Relaxed structures: Ti2CrN3

One point defect at a time was put into Ti2CrN3: N vacancy (site 2 of 3); Cr vacancy. The perfect cell has 48 atoms. Its lattice was held, and the atoms relaxed.

Ti2CrN3 (P-3m1), spin-polarized, relaxed in r2SCAN:
{"group": "P-3m1", "cell": {"a": 2.992, "c": 14.364}, "sites": [["Cr", "2d", "1/3", "2/3", 0.8359], ["N", "2c", 0, 0, 0.2453], ["N", "2d", "1/3", "2/3", 0.0844], ["N", "2d", "1/3", "2/3", 0.5857], ["Ti", "1a", 0, 0, 0], ["Ti", "1b", 0, 0, 0.5], ["Ti", "2d", "1/3", "2/3", 0.3312]]}

Ti2CrN3 (P-3m1), spin-polarized, relaxed in PBEsol:
{"group": "P-3m1", "cell": {"a": 2.974, "c": 14.084}, "sites": [["Cr", "2d", "1/3", "2/3", 0.1635], ["N", "2c", 0, 0, 0.2429], ["N", "2d", "1/3", "2/3", 0.4135], ["N", "2d", "1/3", "2/3", 0.9153], ["Ti", "1a", 0, 0, 0], ["Ti", "1b", 0, 0, 0.5], ["Ti", "2d", "1/3", "2/3", 0.6723]]}

A neutral N vacancy (site 2 of 3) in Ti2CrN3 (P-3m1), 48-atom cell, spin-polarized, relaxed in r2SCAN:
{"group": "P3m1", "cell": {"a": 5.985, "c": 14.364}, "sites": [["Cr", "1b", "1/3", "2/3", 0.8355], ["Cr", "1c", "2/3", "1/3", 0.1639], ["Cr", "3d", 0.1666, 0.3332, 0.1641], ["Cr", "3d", 0.3348, 0.1674, 0.8379], ["N", "1a", 0, 0, 0.245], ["N", "1b", "1/3", "2/3", 0.0835], ["N", "1b", "1/3", "2/3", 0.5864], ["N", "1c", "2/3", "1/3", 0.4146], ["N", "1c", "2/3", "1/3", 0.9122], ["N", "3d", 0, 0.5, 0.2449], ["N", "3d", 0.0004, 0.5002, 0.755], ["N", "3d", 0.1659, 0.3317, 0.9139], ["N", "3d", 0.1667, 0.3335, 0.4148], ["N", "3d", 0.3324, 0.1662, 0.5871], ["N", "3d", 0.3337, 0.1668, 0.0833], ["Ti", "1a", 0, 0, 0.4999], ["Ti", "1a", 0, 0, 0.9989], ["Ti", "1b", "1/3", "2/3", 0.3319], ["Ti", "1c", "2/3", "1/3", 0.671], ["Ti", "3d", 0.0022, 0.5011, 0.9984], ["Ti", "3d", 0.1707, 0.3414, 0.6685], ["Ti", "3d", 0.3331, 0.1665, 0.3308], ["Ti", "3d", 0.5012, 0.0024, 0.5012]]}

A neutral N vacancy (site 2 of 3) in Ti2CrN3 (P-3m1), 48-atom cell, spin-polarized, relaxed in PBEsol:
{"group": "P3m1", "cell": {"a": 5.947, "c": 14.084}, "sites": [["Cr", "1a", 0, 0, 0.1653], ["Cr", "1c", "2/3", "1/3", 0.8373], ["Cr", "3d", 0.0004, 0.5002, 0.1654], ["Cr", "3d", 0.1651, 0.3303, 0.8412], ["N", "1a", 0, 0, 0.4138], ["N", "1a", 0, 0, 0.9117], ["N", "1b", "1/3", "2/3", 0.2422], ["N", "1c", "2/3", "1/3", 0.0834], ["N", "1c", "2/3", "1/3", 0.5876], ["N", "3d", 0, 0.5, 0.414], ["N", "3d", 0.0019, 0.501, 0.9121], ["N", "3d", 0.1665, 0.333, 0.0831], ["N", "3d", 0.1671, 0.3342, 0.5882], ["N", "3d", 0.3333, 0.1666, 0.2423], ["N", "3d", 0.3339, 0.1669, 0.7567], ["Ti", "1a", 0, 0, 0.6743], ["Ti", "1b", "1/3", "2/3", 0.5008], ["Ti", "1b", "1/3", "2/3", 0.9971], ["Ti", "1c", "2/3", "1/3", 0.328], ["Ti", "3d", 0.167, 0.3341, 0.327], ["Ti", "3d", 0.3316, 0.1658, 0.5016], ["Ti", "3d", 0.3357, 0.1679, 0.9976], ["Ti", "3d", 0.5043, 0.0086, 0.6712]]}

A neutral Cr vacancy in Ti2CrN3 (P-3m1), 48-atom cell, spin-polarized, relaxed in r2SCAN:
{"group": "P3m1", "cell": {"a": 5.985, "c": 14.364}, "sites": [["Cr", "1c", "2/3", "1/3", 0.1633], ["Cr", "3d", 0.167, 0.334, 0.1634], ["Cr", "3d", 0.3333, 0.1667, 0.8354], ["N", "1a", 0, 0, 0.245], ["N", "1a", 0, 0, 0.7558], ["N", "1b", "1/3", "2/3", 0.0824], ["N", "1b", "1/3", "2/3", 0.5876], ["N", "1c", "2/3", "1/3", 0.4151], ["N", "1c", "2/3", "1/3", 0.9139], ["N", "3d", 0.0008, 0.5004, 0.2457], ["N", "3d", 0.1599, 0.3198, 0.9198], ["N", "3d", 0.1663, 0.3326, 0.4148], ["N", "3d", 0.3299, 0.165, 0.586], ["N", "3d", 0.3368, 0.1684, 0.0838], ["N", "3d", 0.5068, 0.0137, 0.75], ["Ti", "1a", 0, 0, 0.0026], ["Ti", "1a", 0, 0, 0.5005], ["Ti", "1b", "1/3", "2/3", 0.3321], ["Ti", "1c", "2/3", "1/3", 0.6674], ["Ti", "3d", 0.0019, 0.501, 0.4997], ["Ti", "3d", 0.0083, 0.5042, 0.9937], ["Ti", "3d", 0.171, 0.342, 0.6753], ["Ti", "3d", 0.3334, 0.1667, 0.3316]]}

A neutral Cr vacancy in Ti2CrN3 (P-3m1), 48-atom cell, spin-polarized, relaxed in PBEsol:
{"group": "P3m1", "cell": {"a": 5.947, "c": 14.084}, "sites": [["Cr", "1b", "1/3", "2/3", 0.1629], ["Cr", "3d", 0.333, 0.1665, 0.1628], ["Cr", "3d", 0.5, 0.0001, 0.8359], ["N", "1a", 0, 0, 0.0826], ["N", "1a", 0, 0, 0.5884], ["N", "1b", "1/3", "2/3", 0.4141], ["N", "1b", "1/3", "2/3", 0.9138], ["N", "1c", "2/3", "1/3", 0.2425], ["N", "1c", "2/3", "1/3", 0.7579], ["N", "3d", 0.0046, 0.5023, 0.0843], ["N", "3d", 0.1662, 0.3324, 0.2433], ["N", "3d", 0.1718, 0.3437, 0.7545], ["N", "3d", 0.3339, 0.1669, 0.4139], ["N", "3d", 0.3452, 0.1726, 0.9178], ["N", "3d", 0.5015, 0.003, 0.5871], ["Ti", "1a", 0, 0, 0.3278], ["Ti", "1b", "1/3", "2/3", 0.6708], ["Ti", "1c", "2/3", "1/3", 0.004], ["Ti", "1c", "2/3", "1/3", 0.5011], ["Ti", "3d", 0.1629, 0.3259, 0.9934], ["Ti", "3d", 0.1663, 0.3326, 0.5003], ["Ti", "3d", 0.326, 0.163, 0.6782], ["Ti", "3d", 0.5, 0, 0.3277]]}
